Relaxed structures: RuRh2NiAl4

One point defect at a time was put into RuRh2NiAl4: Al vacancy (site 1 of 2); Ni-on-Rh antisite (site 1 of 2). The perfect cell has 32 atoms. Its lattice was held, and the atoms relaxed.

A neutral Al vacancy (site 1 of 2) in RuRh2NiAl4 (Amm2), 32-atom cell, relaxed in r2SCAN:
31
Lattice="-4.1543 5.9649 0 4.1543 5.9649 0 0 0 -8.306" pbc="T T T"
Rh 0 2.978 -8.257
Al -2.072 4.487 -8.293
Al 2.072 4.487 -8.293
Al -2.11 7.442 -8.271
Al 2.11 7.442 -8.271
Rh 0 8.939 -8.289
Al 0 4.479 -6.233
Rh -2.087 5.979 -6.217
Rh 2.087 5.979 -6.217
Al 0 7.466 -6.234
Ni -2.076 8.946 -6.235
Ni 2.076 8.946 -6.235
Al 0 10.447 -6.233
Ru 0 2.984 -4.193
Al -2.074 4.454 -4.166
Al 2.074 4.454 -4.166
Al -2.108 7.474 -4.185
Al 2.108 7.474 -4.185
Ru 0 8.938 -4.174
Rh 0 5.974 -4.112
Rh 0 11.919 -4.126
Al 0 1.483 -2.081
Al 0 4.438 -2.079
Ni -2.061 5.966 -2.082
Ni 2.061 5.966 -2.082
Al 0 7.447 -2.079
Rh -2.068 8.939 -2.06
Rh 2.068 8.939 -2.06
Al 0 10.478 -2.083
Ru 0 5.974 -0.042
Ru 0 11.913 -0.04

A neutral Al vacancy (site 1 of 2) in RuRh2NiAl4 (Amm2), 32-atom cell, relaxed in PBEsol:
31
Lattice="-4.1484 5.9527 0 4.1484 5.9527 0 0 0 -8.295" pbc="T T T"
Al -2.069 4.477 -8.282
Al 2.069 4.477 -8.282
Al -2.108 7.428 -8.257
Al 2.108 7.428 -8.257
Rh 0 8.921 -8.282
Rh 0 2.97 -8.248
Ni -2.072 2.974 -6.226
Ni 2.072 2.974 -6.226
Al 0 4.464 -6.224
Rh -2.086 5.967 -6.21
Rh 2.086 5.967 -6.21
Al 0 7.452 -6.225
Al 0 10.425 -6.225
Ru 0 2.977 -4.186
Al -2.071 4.447 -4.16
Al 2.071 4.447 -4.16
Al -2.107 7.458 -4.183
Al 2.107 7.458 -4.183
Ru 0 8.92 -4.165
Rh 0 5.962 -4.111
Rh 0 11.896 -4.127
Al 0 1.478 -2.078
Al 0 4.432 -2.075
Ni -2.058 5.955 -2.079
Ni 2.058 5.955 -2.079
Al 0 7.429 -2.077
Rh -2.065 8.92 -2.058
Rh 2.065 8.92 -2.058
Al 0 10.458 -2.08
Ru 0 5.963 -0.038
Ru 0 11.889 -0.036

A neutral Ni-on-Rh antisite (site 1 of 2) in RuRh2NiAl4 (Amm2), 32-atom cell, relaxed in r2SCAN:
{"group": "Cmm2", "cell": {"a": 8.309, "b": 11.93, "c": 8.306}, "sites": [["Al", "4e", 0, 0.1213, 0.2538], ["Al", "4e", 0, 0.125, 0.7491], ["Al", "4e", 0, 0.3737, 0.7501], ["Al", "4e", 0, 0.3762, 0.2501], ["Al", "8f", 0.2483, 0.1247, 0.4992], ["Al", "8f", 0.2499, 0.3764, 0], ["Ni", "2a", 0, 0, 0.5023], ["Ni", "4c", 0.25, 0.25, 0.7491], ["Ni", "4d", 0.2495, 0.5, 0.2496], ["Rh", "2b", 0, 0.5, 0.4978], ["Rh", "4c", 0.25, 0.25, 0.2497], ["Rh", "4d", 0.2491, 0, 0.7474], ["Rh", "4e", 0, 0.2497, 0.9974], ["Ru", "2a", 0, 0, 0.0031], ["Ru", "2b", 0, 0.5, 0.0018], ["Ru", "4e", 0, 0.2484, 0.5028]]}

A neutral Ni-on-Rh antisite (site 1 of 2) in RuRh2NiAl4 (Amm2), 32-atom cell, relaxed in PBEsol:
{"group": "Cmm2", "cell": {"a": 8.297, "b": 11.905, "c": 8.295}, "sites": [["Al", "4e", 0, 0.121, 0.254], ["Al", "4e", 0, 0.1252, 0.7489], ["Al", "4e", 0, 0.3735, 0.7501], ["Al", "4e", 0, 0.3764, 0.2501], ["Al", "8f", 0.2481, 0.1246, 0.4992], ["Al", "8f", 0.2499, 0.3762, 0], ["Ni", "2a", 0, 0, 0.5032], ["Ni", "4c", 0.25, 0.25, 0.7489], ["Ni", "4d", 0.2491, 0.5, 0.2491], ["Rh", "2b", 0, 0.5, 0.4985], ["Rh", "4c", 0.25, 0.25, 0.2497], ["Rh", "4d", 0.2493, 0, 0.7477], ["Rh", "4e", 0, 0.2496, 0.998], ["Ru", "2a", 0, 0, 0.0027], ["Ru", "2b", 0, 0.5, 0.0014], ["Ru", "4e", 0, 0.2486, 0.5023]]}
